Relaxed structures: BaSrHfZrO6

In BaSrHfZrO6, every Hf atom was replaced by Ti, Sn or Pb. Each began in the structure of BaSrHfZrO6, and the atoms and the lattice relaxed within its symmetry.

BaSrTiZrO6 (F-43m), held on the lattice of BaSrHfZrO6, relaxed in PBEsol (VASP):
{"group": "F-43m", "cell": {"a": 8.289}, "sites": [["Ba", "4d", 0.25, 0.25, 0.75], ["O", "24f", 0, 0, 0.243], ["Sr", "4c", 0.25, 0.25, 0.25], ["Ti", "4a", 0, 0, 0], ["Zr", "4b", 0, 0, 0.5]]}
